Orthorhombic AgMg3Zn2 from first principles

This crystal was built from AgZn5 (P-62m) by replacing 60% of the Zn by Mg in an ordered pattern.

The geometry is from r2SCAN (our DFT code, 500 eV cutoff) under symmetry constraints. Values from the hybrid HSE06 (our DFT code), PBEsol (our DFT code) and the machine-learned potential MACE-MPA-0 follow a separate relaxation.

Computing times, on virtual CPUs of a shared AMD EPYC server
Method | k-points | One run
r2SCAN (our DFT code) | 10×10×9 | 1.8 min on 1 CPU
r2SCAN (VASP) | 10×10×9 | not given
PBEsol (our DFT code) | 10×10×9 | 1.8 min on 1 CPU
MS2 (VASP) | 10×10×9 | not given
OFR2 (VASP) | 10×10×9 | not given
HSE06 (our DFT code) | 8×8×7 | 55 s on 6 CPUs
HISS (our DFT code) | 8×8×7 | 52 s on 6 CPUs
MACE-MPA-0 | n/a | under 1 s on 1 CPU
One run is the wall time to compute the 6-atom cell from scratch, at fixed geometry with those k-points, plus any analysis of its bands, orbitals and charges, which differs between methods.

HSE06 tends to make a metal's bands too wide and its moments too large, so a GGA is often nearer to measurement. The density of states is a broadened average over interpolated bands, and can be 20% or more from the value at the Fermi level itself.

The crystal is orthorhombic (Amm2). Its primitive cell in POSCAR format:
AgMg3Zn2
1.0
5.0779 -0.0701 0
-2.5996 4.5027 0
0 0 4.6687
Mg Zn Ag
3 2 1
Direct
0.3514 0.6972 0
0.6486 0.3457 0
0 0.3036 0.5
0.318 0.9881 0.5
0.682 0.67 0.5
0 0.9954 0

Property | Method and value
Formation energy (eV/atom) | r2SCAN gives −0.082, HSE06 gives −0.092, PBEsol gives −0.096, MACE-MPA-0 gives −0.101
Volume per atom (Å³) | r2SCAN gives 17.65, HSE06 gives 18.19, PBEsol gives 17.42, MACE-MPA-0 gives 18.28
Bulk modulus (GPa) | HSE06 gives 53, PBEsol gives 59, MACE-MPA-0 gives 48
Density of states within 0.4 eV of E_F (states/eV per atom) | r2SCAN gives 0.25, HSE06 gives 0.23, PBEsol gives 0.27

It has no band gap in r2SCAN. It has none in HSE06 or HISS either.

At 0 K, r2SCAN finds no imaginary vibration at the zone centre. Its r2SCAN energy of mixing from AgZn5 and AgMg5 in the P-62m structure is −35 meV/atom.